NaGaIn2Cl6 (R-3)

NaGaIn2Cl6 was derived from NaScIn2Cl6 (R3) by replacing Sc by Ga.

Method
Our DFT code relaxed the cell in r2SCAN, with our DFT code's soft PAW datasets, plane waves to 500 eV, Gaussian smearing of 0.02 eV. That geometry also served for G0W0@HSE06 (VASP). A copy was also relaxed with PBEsol (our DFT code).

Computing times, on virtual CPUs of a shared AMD EPYC server
Method | k-points | One run
r2SCAN (our DFT code) | 4×4×4 | 33 s on 1 CPU
PBEsol (our DFT code) | 4×4×4 | 20 s on 1 CPU
r2SCAN+SOC (our DFT code) | 4×4×4 | 61 s on 1 CPU
DD-PBE0 (VASP) | 2×2×2 | not given
HSE06 (our DFT code) | 2×2×2 | 39 s on 1 CPU
G0W0@HSE06 (VASP) | 2×2×2 | not given
evGW@r2SCAN (VASP) | 2×2×2 | not given
One run is the wall time to compute the 10-atom cell from scratch, at fixed geometry with those k-points, plus any analysis of its bands, orbitals and charges, which differs between methods. One run of DD-PBE0 (VASP) leaves out the run for its permittivity. Semilocal runs correct the energies, forces and stresses of HSE06 (our DFT code) for a coarse k-mesh, and a single run's time leaves them out.

The G0W0@HSE06 gap is rough, as its basis and k-mesh aren't fully converged.

Structure
data_NaGaIn2Cl6
_symmetry_space_group_name_H-M 'R-3'
_symmetry_Int_Tables_number 148
_cell_length_a 7.325
_cell_length_b 7.325
_cell_length_c 16.777
_cell_angle_alpha 90
_cell_angle_beta 90
_cell_angle_gamma 120
loop_
_atom_site_label
_atom_site_fract_x
_atom_site_fract_y
_atom_site_fract_z
Na1 0 0 0.5
Cl1 0.0934 0.2978 0.0823
Ga1 0 0 0
In1 0 0 0.237

Properties
Band gap (eV): r2SCAN gives 2.63, G0W0@HSE06 gives 4.91, PBEsol gives 2.07
Formation energy (eV/atom): r2SCAN gives −1.322, PBEsol gives −1.144
Volume per atom (Å³): r2SCAN gives 25.99, PBEsol gives 25.42
Mean static permittivity: PBEsol gives 18.3
Bulk modulus (GPa): PBEsol gives 19
Harmonic-mean electron mass (m_e): r2SCAN gives 0.712, PBEsol gives 0.875

In r2SCAN the gap is indirect; the valence edge is mainly In s and Cl p; the conduction edge is mainly Ga s and Cl p. evGW@r2SCAN tends to overestimate gaps. The self-consistent evGW@r2SCAN in the program VASP gives a band gap of 5.27 eV.

Stability
At 0 K, r2SCAN finds no imaginary vibration at the zone centre.